Monoclinic LiAgFe2O4 from first principles

LiAgFe2O4 was built from LiAgNi2O4 (P2/m; itself made from LiNiO2 by substitution) by replacing Ni by Fe.

VASP relaxed the cell in PBE, with PBE PAW potentials (Li_sv, O, Fe, Ag), a 520 eV cutoff, Gaussian smearing of 0.1 eV. A copy was also relaxed with the machine-learned potential PET-OMat-S.

Computing times, on virtual CPUs of a shared server
Method | k-points | One run
PBE (VASP) | 8×13×8 | 6.8 min on 8 CPUs
PET-OMat-S | n/a | under 1 s on 1 CPU
One run is the wall time to compute the 8-atom cell from scratch, at fixed geometry with those k-points, plus any analysis of its bands, orbitals and charges, which differs between methods.

The cell's proportions changed by 78% as it relaxed. The density of states is a broadened average over interpolated bands, and can be 20% or more from the value at the Fermi level itself. PBE often misses the gap of magnetic compounds like this one. The spins were started parallel, and another order may lie lower.

The crystal is monoclinic (P2/m). Its primitive cell in JSON:
{"lattice_angstrom": [[5.0534, 0.0, 1.6558], [0.0, 3.0592, 0.0], [-0.141, 0.0, 6.2895]], "species": ["Li", "O", "O", "O", "O", "Fe", "Fe", "Ag"], "fractional": [[0.5, 0.5, 0.0], [0.8909, 0.0, 0.334], [0.1091, 0.0, 0.666], [0.3986, 0.5, 0.3153], [0.6014, 0.5, 0.6847], [0.5, 0.0, 0.5], [0.0, 0.5, 0.5], [0.0, 0.0, 0.0]]}

At 0 K, PET-OMat-S finds almost no stiffness against one strain.

Property | PBE | PET-OMat-S
Formation energy (eV/atom) | −1.031 | n/a
Spin moment per atom (μB) | 1.21 | n/a
Volume per atom (Å³) | 12.24 | 12.32
Density of states at E_F (states/eV per atom) | 0.58 | n/a

It has no band gap in PBE, and the states at the Fermi level are mainly Fe d and O p. In Quantum ESPRESSO, PBE gives a density of states at E_F of 0.24 states/eV per atom.